Relaxed structures: K4Cu2AsSb

In K4Cu2AsSb, one As atom in 4 was replaced by C, Ge or Te. All runs used one cell of 32 atoms, in which the atoms and the lattice relaxed.

K4Cu2AsSb (Amm2), relaxed in r2SCAN+rVV10:
{"group": "Amm2", "cell": {"a": 6.076, "b": 10.215, "c": 7.601}, "sites": [["As", "2b", 0.5, 0, 0.9157], ["Cu", "4c", 0.2834, 0, 0.6659], ["K", "4d", 0, 0.1608, 0.9937], ["K", "4e", 0.5, 0.174, 0.3021], ["Sb", "2a", 0, 0, 0.4267]]}

C substituting for As in K4Cu2AsSb (Amm2), 1 in 4, spin-polarized, relaxed in r2SCAN:
{"group": "Amm2", "cell": {"a": 10.202, "b": 12.471, "c": 14.922}, "sites": [["As", "2a", 0, 0, 0.7868], ["As", "2b", 0.5, 0, 0.0439], ["As", "2b", 0.5, 0, 0.5423], ["C", "2a", 0, 0, 0.312], ["Cu", "4d", 0, 0.1015, 0.4038], ["Cu", "4d", 0, 0.1032, 0.9154], ["Cu", "4e", 0.5, 0.106, 0.1702], ["Cu", "4e", 0.5, 0.1072, 0.6682], ["K", "4c", 0.1672, 0, 0.1072], ["K", "4c", 0.1698, 0, 0.5919], ["K", "4c", 0.3149, 0, 0.3494], ["K", "4c", 0.3248, 0, 0.8488], ["K", "8f", 0.1588, 0.2476, 0.7549], ["K", "8f", 0.3405, 0.2484, 0.0065], ["Sb", "4d", 0, 0.2482, 0.527], ["Sb", "4e", 0.5, 0.2497, 0.2869]]}

C substituting for As in K4Cu2AsSb (Amm2), 1 in 4, spin-polarized, relaxed in PBEsol:
{"group": "Amm2", "cell": {"a": 10.131, "b": 12.322, "c": 14.821}, "sites": [["As", "2a", 0, 0, 0.7861], ["As", "2b", 0.5, 0, 0.0428], ["As", "2b", 0.5, 0, 0.5416], ["C", "2a", 0, 0, 0.3135], ["Cu", "4d", 0, 0.1027, 0.405], ["Cu", "4d", 0, 0.104, 0.9154], ["Cu", "4e", 0.5, 0.1067, 0.1698], ["Cu", "4e", 0.5, 0.108, 0.6682], ["K", "4c", 0.1682, 0, 0.1062], ["K", "4c", 0.1707, 0, 0.5921], ["K", "4c", 0.315, 0, 0.3493], ["K", "4c", 0.3242, 0, 0.8482], ["K", "8f", 0.16, 0.2485, 0.7547], ["K", "8f", 0.3389, 0.2484, 0.0056], ["Sb", "4d", 0, 0.2484, 0.529], ["Sb", "4e", 0.5, 0.2496, 0.2884]]}

C substituting for As in K4Cu2AsSb (Amm2), 1 in 4, spin-polarized, relaxed in r2SCAN+rVV10:
{"group": "Amm2", "cell": {"a": 10.113, "b": 12.342, "c": 14.844}, "sites": [["As", "2a", 0, 0, 0.7859], ["As", "2b", 0.5, 0, 0.0432], ["As", "2b", 0.5, 0, 0.5413], ["C", "2a", 0, 0, 0.3106], ["Cu", "4d", 0, 0.102, 0.4035], ["Cu", "4d", 0, 0.1035, 0.9153], ["Cu", "4e", 0.5, 0.1062, 0.1703], ["Cu", "4e", 0.5, 0.1073, 0.6683], ["K", "4c", 0.167, 0, 0.1084], ["K", "4c", 0.1703, 0, 0.5919], ["K", "4c", 0.3141, 0, 0.3495], ["K", "4c", 0.3242, 0, 0.8492], ["K", "8f", 0.1589, 0.2481, 0.7541], ["K", "8f", 0.3405, 0.2483, 0.0063], ["Sb", "4d", 0, 0.2481, 0.5283], ["Sb", "4e", 0.5, 0.2498, 0.2882]]}

C substituting for As in K4Cu2AsSb (Amm2), 1 in 4, spin-polarized, relaxed in HSE06:
{"group": "Amm2", "cell": {"a": 10.245, "b": 12.522, "c": 15.127}, "sites": [["As", "2a", 0, 0, 0.7885], ["As", "2b", 0.5, 0, 0.0449], ["As", "2b", 0.5, 0, 0.5442], ["C", "2a", 0, 0, 0.3147], ["Cu", "4d", 0, 0.1036, 0.4056], ["Cu", "4d", 0, 0.1075, 0.9142], ["Cu", "4e", 0.5, 0.1098, 0.1687], ["Cu", "4e", 0.5, 0.1115, 0.6674], ["K", "4c", 0.1681, 0, 0.1068], ["K", "4c", 0.1696, 0, 0.5932], ["K", "4c", 0.3151, 0, 0.3514], ["K", "4c", 0.325, 0, 0.85], ["K", "8f", 0.1606, 0.2476, 0.7523], ["K", "8f", 0.3388, 0.2486, 0.004], ["Sb", "4d", 0, 0.2488, 0.5298], ["Sb", "4e", 0.5, 0.249, 0.2884]]}

Ge substituting for As in K4Cu2AsSb (Amm2), 1 in 4, spin-polarized, relaxed in r2SCAN:
{"group": "Amm2", "cell": {"a": 10.351, "b": 12.398, "c": 15.214}, "sites": [["As", "2a", 0, 0, 0.7917], ["As", "2b", 0.5, 0, 0.0424], ["As", "2b", 0.5, 0, 0.543], ["Cu", "4d", 0, 0.1012, 0.422], ["Cu", "4d", 0, 0.1053, 0.917], ["Cu", "4e", 0.5, 0.1073, 0.6671], ["Cu", "4e", 0.5, 0.1077, 0.1665], ["Ge", "2a", 0, 0, 0.2931], ["K", "4c", 0.1741, 0, 0.5976], ["K", "4c", 0.1745, 0, 0.0963], ["K", "4c", 0.3275, 0, 0.8478], ["K", "4c", 0.3299, 0, 0.3479], ["K", "8f", 0.1611, 0.2486, 0.755], ["K", "8f", 0.3395, 0.2494, 0.5041], ["Sb", "4d", 0, 0.2477, 0.0339], ["Sb", "4e", 0.5, 0.2498, 0.7845]]}

Ge substituting for As in K4Cu2AsSb (Amm2), 1 in 4, spin-polarized, relaxed in PBEsol:
{"group": "Amm2", "cell": {"a": 10.292, "b": 12.276, "c": 15.052}, "sites": [["As", "2a", 0, 0, 0.7905], ["As", "2b", 0.5, 0, 0.0417], ["As", "2b", 0.5, 0, 0.5422], ["Cu", "4d", 0, 0.1015, 0.4223], ["Cu", "4d", 0, 0.1054, 0.9171], ["Cu", "4e", 0.5, 0.1078, 0.6674], ["Cu", "4e", 0.5, 0.1085, 0.1668], ["Ge", "2a", 0, 0, 0.2916], ["K", "4c", 0.175, 0, 0.5972], ["K", "4c", 0.1756, 0, 0.0963], ["K", "4c", 0.3271, 0, 0.8475], ["K", "4c", 0.3295, 0, 0.3475], ["K", "8f", 0.163, 0.249, 0.7548], ["K", "8f", 0.3381, 0.2493, 0.5039], ["Sb", "4d", 0, 0.2473, 0.0353], ["Sb", "4e", 0.5, 0.2496, 0.7864]]}

Ge substituting for As in K4Cu2AsSb (Amm2), 1 in 4, spin-polarized, relaxed in r2SCAN+rVV10:
{"group": "Amm2", "cell": {"a": 10.259, "b": 12.288, "c": 15.126}, "sites": [["As", "2a", 0, 0, 0.791], ["As", "2b", 0.5, 0, 0.0414], ["As", "2b", 0.5, 0, 0.542], ["Cu", "4d", 0, 0.1017, 0.4218], ["Cu", "4d", 0, 0.1056, 0.9171], ["Cu", "4e", 0.5, 0.1074, 0.6671], ["Cu", "4e", 0.5, 0.1077, 0.1665], ["Ge", "2a", 0, 0, 0.2922], ["K", "4c", 0.1744, 0, 0.5979], ["K", "4c", 0.175, 0, 0.0965], ["K", "4c", 0.327, 0, 0.848], ["K", "4c", 0.3293, 0, 0.3481], ["K", "8f", 0.161, 0.2482, 0.7547], ["K", "8f", 0.3394, 0.2494, 0.5039], ["Sb", "4d", 0, 0.2478, 0.0352], ["Sb", "4e", 0.5, 0.2499, 0.7854]]}

Ge substituting for As in K4Cu2AsSb (Amm2), 1 in 4, spin-polarized, relaxed in HSE06:
{"group": "Amm2", "cell": {"a": 10.425, "b": 12.436, "c": 15.429}, "sites": [["As", "2a", 0, 0, 0.7914], ["As", "2b", 0.5, 0, 0.044], ["As", "2b", 0.5, 0, 0.5444], ["Cu", "4d", 0, 0.0981, 0.428], ["Cu", "4d", 0, 0.1095, 0.9138], ["Cu", "4e", 0.5, 0.1111, 0.6659], ["Cu", "4e", 0.5, 0.1124, 0.1653], ["Ge", "2a", 0, 0, 0.2955], ["K", "4c", 0.1762, 0, 0.0967], ["K", "4c", 0.1765, 0, 0.601], ["K", "4c", 0.3275, 0, 0.8493], ["K", "4c", 0.3325, 0, 0.3494], ["K", "8f", 0.164, 0.2495, 0.2522], ["K", "8f", 0.3378, 0.2486, 0.501], ["Sb", "4d", 0, 0.2465, 0.0344], ["Sb", "4e", 0.5, 0.2491, 0.786]]}

Te substituting for As in K4Cu2AsSb (Amm2), 1 in 4, relaxed in r2SCAN:
{"group": "Amm2", "cell": {"a": 10.324, "b": 12.399, "c": 15.403}, "sites": [["As", "2a", 0, 0, 0.7892], ["As", "2b", 0.5, 0, 0.0433], ["As", "2b", 0.5, 0, 0.5459], ["Cu", "4d", 0, 0.0983, 0.4312], ["Cu", "4d", 0, 0.1027, 0.9158], ["Cu", "4e", 0.5, 0.1066, 0.1672], ["Cu", "4e", 0.5, 0.1079, 0.6686], ["K", "4c", 0.1737, 0, 0.6016], ["K", "4c", 0.1784, 0, 0.0892], ["K", "4c", 0.3263, 0, 0.8491], ["K", "4c", 0.3284, 0, 0.3509], ["K", "8f", 0.1614, 0.2446, 0.7524], ["K", "8f", 0.3397, 0.2488, 0.5044], ["Sb", "4d", 0, 0.2447, 0.0317], ["Sb", "4e", 0.5, 0.2484, 0.2847], ["Te", "2a", 0, 0, 0.2823]]}

Te substituting for As in K4Cu2AsSb (Amm2), 1 in 4, relaxed in PBEsol:
{"group": "Amm2", "cell": {"a": 10.28, "b": 12.206, "c": 15.277}, "sites": [["As", "2a", 0, 0, 0.7903], ["As", "2b", 0.5, 0, 0.0422], ["As", "2b", 0.5, 0, 0.544], ["Cu", "4d", 0, 0.1017, 0.4284], ["Cu", "4d", 0, 0.1051, 0.9167], ["Cu", "4e", 0.5, 0.1075, 0.167], ["Cu", "4e", 0.5, 0.1081, 0.6682], ["K", "4c", 0.1751, 0, 0.6012], ["K", "4c", 0.1799, 0, 0.0897], ["K", "4c", 0.3269, 0, 0.849], ["K", "4c", 0.3296, 0, 0.3495], ["K", "8f", 0.1638, 0.2439, 0.7525], ["K", "8f", 0.339, 0.2487, 0.504], ["Sb", "4d", 0, 0.2464, 0.0352], ["Sb", "4e", 0.5, 0.2489, 0.2861], ["Te", "2a", 0, 0, 0.283]]}

Te substituting for As in K4Cu2AsSb (Amm2), 1 in 4, relaxed in r2SCAN+rVV10:
{"group": "Amm2", "cell": {"a": 10.236, "b": 12.275, "c": 15.296}, "sites": [["As", "2a", 0, 0, 0.7892], ["As", "2b", 0.5, 0, 0.0422], ["As", "2b", 0.5, 0, 0.5445], ["Cu", "4d", 0, 0.0995, 0.43], ["Cu", "4d", 0, 0.1037, 0.9162], ["Cu", "4e", 0.5, 0.1067, 0.1673], ["Cu", "4e", 0.5, 0.1076, 0.6687], ["K", "4c", 0.1746, 0, 0.6019], ["K", "4c", 0.1796, 0, 0.0894], ["K", "4c", 0.3262, 0, 0.8494], ["K", "4c", 0.328, 0, 0.3511], ["K", "8f", 0.162, 0.2444, 0.752], ["K", "8f", 0.34, 0.2487, 0.504], ["Sb", "4d", 0, 0.2454, 0.0336], ["Sb", "4e", 0.5, 0.2486, 0.2857], ["Te", "2a", 0, 0, 0.2816]]}

Te substituting for As in K4Cu2AsSb (Amm2), 1 in 4, relaxed in HSE06:
{"group": "Amm2", "cell": {"a": 10.403, "b": 12.47, "c": 15.58}, "sites": [["As", "2a", 0, 0, 0.7926], ["As", "2b", 0.5, 0, 0.0438], ["As", "2b", 0.5, 0, 0.5469], ["Cu", "4d", 0, 0.1032, 0.4297], ["Cu", "4d", 0, 0.1079, 0.9159], ["Cu", "4e", 0.5, 0.1105, 0.1654], ["Cu", "4e", 0.5, 0.1122, 0.6671], ["K", "4c", 0.1739, 0, 0.603], ["K", "4c", 0.1792, 0, 0.0904], ["K", "4c", 0.3272, 0, 0.8502], ["K", "4c", 0.3304, 0, 0.3514], ["K", "8f", 0.1637, 0.2439, 0.7502], ["K", "8f", 0.3382, 0.2488, 0.5023], ["Sb", "4d", 0, 0.2457, 0.0355], ["Sb", "4e", 0.5, 0.248, 0.2857], ["Te", "2a", 0, 0, 0.286]]}
